Tetragonal BaMg2ZnGa from first principles

This crystal was modelled from BaMg2InGa (I4mm) by replacing In by Zn.

r2SCAN: meta-GGA DFT (our DFT code), gave the structure
HSE06: hybrid DFT (our DFT code), relaxed for itself

Computing times, on virtual CPUs of a shared Intel Xeon server
Method | k-points | One run
r2SCAN (our DFT code) | 8×8×8 | 1.8 min on 1 CPU
r2SCAN+D3(BJ)-ATM (our DFT code) | 8×8×8 | 66 s on 1 CPU
HSE06 (our DFT code) | 7×7×7 | 1.8 min on 4 CPUs
One run is the wall time to compute the 5-atom cell from scratch, at fixed geometry with those k-points, plus any analysis of its bands, orbitals and charges, which differs between methods.

The plasma energy is the unscreened one, from the bands' slopes on the Fermi surface, which was sampled on a fine grid of its own, and not on the k-mesh. It is not the plasmon's energy, which is shifted by transitions between bands. Among metals that have been measured, Drude fits to optical data mostly come within 10% of such values for simple and noble metals. They are up to about 40% lower for transition metals and their compounds, and lower still for strongly correlated ones. The mean over directions is a root mean square. The resistivity is only the part that phonons cause in a perfect, ordered crystal, by the Boltzmann equation with harmonic phonons and no thermal expansion. In tests, half of 74 compounds measured 1.1 to 2 times r2SCAN's value, or 1.2 to 2.1 times PBEsol's, in part from their defects. A quarter measured more, carbides often several times as much, and a few about a third less than was computed. The mean over directions is the inverse of the mean conductivity, and is near a polycrystal's value. HSE06 tends to make a metal's bands too wide and its moments too large, so a GGA is often nearer to measurement.

Method | Formation energy (eV/atom) | Volume per atom (Å³) | Resistivity from phonons at 300 K (mean over directions), in μΩ cm | Drude plasma energy (mean over directions), in eV
r2SCAN | −0.270 | 25.86 | 27.8 | 4.34
HSE06 | −0.246 | 26.41 | n/a | n/a

It has no band gap in r2SCAN. It has none in HSE06 either. Local-orbital rev-vdW-DF2 in the program CP2K has no result, as it failed a test of convergence.

At 0 K, r2SCAN finds no imaginary vibration in a supercell of 135 atoms.

The crystal is tetragonal (I4mm). Its primitive cell in fractional coordinates:
a, b, c = 4.763, 4.763, 6.619 Å; α, β, γ = 111.09°, 111.09°, 90°
Mg 0.7574 0.2574 0.5148
Mg 0.2574 0.7574 0.5148
Ga 0.3905 0.3905 0.781
Zn 0.6129 0.6129 0.2257
Ba 0.0022 0.0022 0.0044